Computed properties of ZrTiSi (R3m)

ZrTiSi was derived from ZrTiC (R3m; itself made from Ti2C by substitution) by replacing C by Si.

Our DFT code relaxed the cell in r2SCAN, with our DFT code's soft PAW datasets, plane waves to 500 eV, Gaussian smearing of 0.1 eV. A copy was also relaxed with PBEsol (our DFT code) and LDA (VASP).

Computing times, on virtual CPUs of a shared Intel Xeon (Granite Rapids) server
Method | k-points | One run
r2SCAN (our DFT code) | 12×12×12 | 1.9 min on 1 CPU
r2SCAN (VASP) | 12×12×12 | not given
PBEsol (our DFT code) | 12×12×12 | 46 s on 1 CPU
LDA (VASP) | 12×12×12 | not given
SCAN (GPAW) | 12×12×12 | not given
One run is the wall time to compute the 3-atom cell from scratch, at fixed geometry with those k-points, plus any analysis of its bands, orbitals and charges, which differs between methods.

A machine-learned potential finds that this structure, once disturbed, distorts and gains at least 67 meV per atom. The density of states is a broadened average over interpolated bands, and can be 20% or more from the value at the Fermi level itself. The Fermi velocity is from interpolated bands, which at times puts it 10 to 20% too low.

Property | r2SCAN | PBEsol | LDA
Formation energy (eV/atom) | −0.287 | −0.290 | −0.283
Volume per atom (Å³) | 19.58 | 18.97 | 18.54
Bulk modulus (GPa) | n/a | 106 | n/a
Density of states at E_F (states/eV per atom) | 0.44 | 0.45 | 0.45
Shear modulus (GPa) | n/a | 34 | n/a
Highest phonon at Γ (cm⁻¹) | n/a | 400 | n/a
Mean Fermi velocity (10⁵ m/s) | 2.5 | 2.4 | 2.4

It has no band gap in r2SCAN, and the states at the Fermi level are mainly Ti d and Zr d. The machine-learned potential MACE-MPA-0 has no result, as it relaxes the crystal to another structure.

At 0 K, PBEsol finds no imaginary vibration at the zone centre.

The crystal is trigonal (R3m). Its primitive cell in POSCAR format:
ZrTiSi
1.0
-3.6958 0 0
1.8479 -3.2006 0
1.8479 1.0669 4.9658
Si Ti Zr
1 1 1
Direct
0.9854 0.4927 0.4781
0.4864 0.7432 0.2296
0.5282 0.2641 0.7923